Relaxed structures: Hf2Zr2Se7Te

Hydrostatic pressure was applied to Hf2Zr2Se7Te. The atoms and the lattice relaxed at each pressure.

Hf2Zr2Se7Te (Cm), relaxed in HSE06+D3(BJ):
{"group": "Cm", "cell": {"a": 25.042, "b": 3.735, "c": 6.469, "beta": 104.94}, "sites": [["Hf", "2a", 0.0021, 0.5, 0.5031], ["Hf", "2a", 0.2468, 0, 0.241], ["Se", "2a", 0.066, 0.5, 0.8986], ["Se", "2a", 0.0663, 0, 0.3999], ["Se", "2a", 0.1815, 0, 0.85], ["Se", "2a", 0.183, 0.5, 0.3483], ["Se", "2a", 0.3117, 0.5, 0.1466], ["Se", "2a", 0.4363, 0, 0.1065], ["Se", "2a", 0.4373, 0.5, 0.6006], ["Te", "2a", 0.3224, 0, 0.6551], ["Zr", "2a", 0.001, 0, 0.0027], ["Zr", "2a", 0.2454, 0.5, 0.7476]]}

Hf2Zr2Se7Te (Cm), at 1.5 GPa, relaxed in r2SCAN+D3(BJ):
{"group": "Cm", "cell": {"a": 25.351, "b": 3.759, "c": 6.519, "beta": 104.89}, "sites": [["Hf", "2a", 0.0023, 0.5, 0.5024], ["Hf", "2a", 0.2465, 0, 0.2412], ["Se", "2a", 0.0652, 0.5, 0.8972], ["Se", "2a", 0.0654, 0, 0.4002], ["Se", "2a", 0.1823, 0, 0.8514], ["Se", "2a", 0.184, 0.5, 0.3484], ["Se", "2a", 0.3104, 0.5, 0.1458], ["Se", "2a", 0.4376, 0, 0.109], ["Se", "2a", 0.4387, 0.5, 0.6015], ["Te", "2a", 0.3214, 0, 0.6528], ["Zr", "2a", 0.0012, 0, 0.0019], ["Zr", "2a", 0.2451, 0.5, 0.7483]]}

Hf2Zr2Se7Te (Cm), at 1.5 GPa, relaxed in rVV10:
{"group": "Cm", "cell": {"a": 25.492, "b": 3.792, "c": 6.578, "beta": 104.94}, "sites": [["Hf", "2a", 0.0024, 0.5, 0.5024], ["Hf", "2a", 0.2465, 0, 0.2519], ["Se", "2a", 0.0662, 0.5, 0.2337], ["Se", "2a", 0.0665, 0, 0.7324], ["Se", "2a", 0.1812, 0, 0.5123], ["Se", "2a", 0.183, 0.5, 0.0181], ["Se", "2a", 0.3115, 0.5, 0.4763], ["Se", "2a", 0.4365, 0, 0.7653], ["Se", "2a", 0.4377, 0.5, 0.275], ["Te", "2a", 0.3224, 0, 0.9906], ["Zr", "2a", 0.0012, 0, 0.0005], ["Zr", "2a", 0.2449, 0.5, 0.7415]]}

Hf2Zr2Se7Te (Cm), at 1.5 GPa, relaxed in HSE06+D3(BJ):
{"group": "Cm", "cell": {"a": 24.629, "b": 3.703, "c": 6.415, "beta": 105.05}, "sites": [["Hf", "2a", 0.0022, 0.5, 0.5023], ["Hf", "2a", 0.2469, 0, 0.2416], ["Se", "2a", 0.0673, 0.5, 0.9006], ["Se", "2a", 0.0677, 0, 0.4012], ["Se", "2a", 0.1801, 0, 0.8487], ["Se", "2a", 0.1817, 0.5, 0.3466], ["Se", "2a", 0.3134, 0.5, 0.1477], ["Se", "2a", 0.4348, 0, 0.1059], ["Se", "2a", 0.436, 0.5, 0.5992], ["Te", "2a", 0.3237, 0, 0.6561], ["Zr", "2a", 0.0009, 0, 0.0017], ["Zr", "2a", 0.2454, 0.5, 0.7484]]}

Hf2Zr2Se7Te (Cm), at 3 GPa, relaxed in r2SCAN+D3(BJ):
{"group": "Cm", "cell": {"a": 24.922, "b": 3.729, "c": 6.471, "beta": 105.04}, "sites": [["Hf", "2a", 0.0023, 0.5, 0.5024], ["Hf", "2a", 0.2466, 0, 0.2412], ["Se", "2a", 0.0664, 0.5, 0.8987], ["Se", "2a", 0.0667, 0, 0.4012], ["Se", "2a", 0.181, 0, 0.8503], ["Se", "2a", 0.1828, 0.5, 0.347], ["Se", "2a", 0.312, 0.5, 0.1472], ["Se", "2a", 0.436, 0, 0.108], ["Se", "2a", 0.4373, 0.5, 0.5998], ["Te", "2a", 0.3228, 0, 0.6541], ["Zr", "2a", 0.0011, 0, 0.0019], ["Zr", "2a", 0.2451, 0.5, 0.7484]]}

Hf2Zr2Se7Te (Cm), at 3 GPa, relaxed in rVV10:
{"group": "Cm", "cell": {"a": 25.109, "b": 3.761, "c": 6.524, "beta": 105.06}, "sites": [["Hf", "2a", 0.0024, 0.5, 0.5025], ["Hf", "2a", 0.2466, 0, 0.2522], ["Se", "2a", 0.0673, 0.5, 0.2345], ["Se", "2a", 0.0677, 0, 0.7339], ["Se", "2a", 0.18, 0, 0.5109], ["Se", "2a", 0.1818, 0.5, 0.0172], ["Se", "2a", 0.3131, 0.5, 0.478], ["Se", "2a", 0.4351, 0, 0.7633], ["Se", "2a", 0.4364, 0.5, 0.2741], ["Te", "2a", 0.3236, 0, 0.9916], ["Zr", "2a", 0.001, 0, 0.0001], ["Zr", "2a", 0.2449, 0.5, 0.7416]]}

Hf2Zr2Se7Te (Cm), at 3 GPa, relaxed in HSE06+D3(BJ):
{"group": "Cm", "cell": {"a": 24.334, "b": 3.672, "c": 6.368, "beta": 105.14}, "sites": [["Hf", "2a", 0.0023, 0.5, 0.5023], ["Hf", "2a", 0.2469, 0, 0.2416], ["Se", "2a", 0.0683, 0.5, 0.9017], ["Se", "2a", 0.0688, 0, 0.402], ["Se", "2a", 0.179, 0, 0.8478], ["Se", "2a", 0.1807, 0.5, 0.3454], ["Se", "2a", 0.3146, 0.5, 0.1488], ["Se", "2a", 0.4336, 0, 0.1052], ["Se", "2a", 0.4349, 0.5, 0.5979], ["Te", "2a", 0.3247, 0, 0.657], ["Zr", "2a", 0.0008, 0, 0.0017], ["Zr", "2a", 0.2454, 0.5, 0.7485]]}

Hf2Zr2Se7Te (Cm), at 6 GPa, relaxed in r2SCAN+D3(BJ):
{"group": "Cm", "cell": {"a": 24.358, "b": 3.678, "c": 6.384, "beta": 105.19}, "sites": [["Hf", "2a", 0.0024, 0.5, 0.5023], ["Hf", "2a", 0.2468, 0, 0.2413], ["Se", "2a", 0.0681, 0.5, 0.9008], ["Se", "2a", 0.0686, 0, 0.4026], ["Se", "2a", 0.1791, 0, 0.8487], ["Se", "2a", 0.181, 0.5, 0.3449], ["Se", "2a", 0.3143, 0.5, 0.1493], ["Se", "2a", 0.4338, 0, 0.1064], ["Se", "2a", 0.4354, 0.5, 0.5974], ["Te", "2a", 0.3246, 0, 0.656], ["Zr", "2a", 0.0009, 0, 0.0019], ["Zr", "2a", 0.2452, 0.5, 0.7486]]}

Hf2Zr2Se7Te (Cm), at 6 GPa, relaxed in rVV10:
{"group": "Cm", "cell": {"a": 24.597, "b": 3.705, "c": 6.427, "beta": 105.14}, "sites": [["Hf", "2a", 0.0025, 0.5, 0.5026], ["Hf", "2a", 0.2468, 0, 0.2525], ["Se", "2a", 0.0689, 0.5, 0.2357], ["Se", "2a", 0.0695, 0, 0.7361], ["Se", "2a", 0.1782, 0, 0.5088], ["Se", "2a", 0.1801, 0.5, 0.0159], ["Se", "2a", 0.3154, 0.5, 0.4804], ["Se", "2a", 0.433, 0, 0.7606], ["Se", "2a", 0.4346, 0.5, 0.2729], ["Te", "2a", 0.3252, 0, 0.9931], ["Zr", "2a", 0.0008, 0, 0.9998], ["Zr", "2a", 0.2451, 0.5, 0.7416]]}

Hf2Zr2Se7Te (Cm), at 6 GPa, relaxed in HSE06+D3(BJ):
{"group": "Cm", "cell": {"a": 23.916, "b": 3.619, "c": 6.281, "beta": 105.21}, "sites": [["Hf", "2a", 0.0023, 0.5, 0.5023], ["Hf", "2a", 0.247, 0, 0.2415], ["Se", "2a", 0.0698, 0.5, 0.9035], ["Se", "2a", 0.0704, 0, 0.4032], ["Se", "2a", 0.1774, 0, 0.8464], ["Se", "2a", 0.1792, 0.5, 0.3438], ["Se", "2a", 0.3166, 0.5, 0.1506], ["Se", "2a", 0.4318, 0, 0.1039], ["Se", "2a", 0.4333, 0.5, 0.5958], ["Te", "2a", 0.3261, 0, 0.6585], ["Zr", "2a", 0.0007, 0, 0.0018], ["Zr", "2a", 0.2454, 0.5, 0.7487]]}
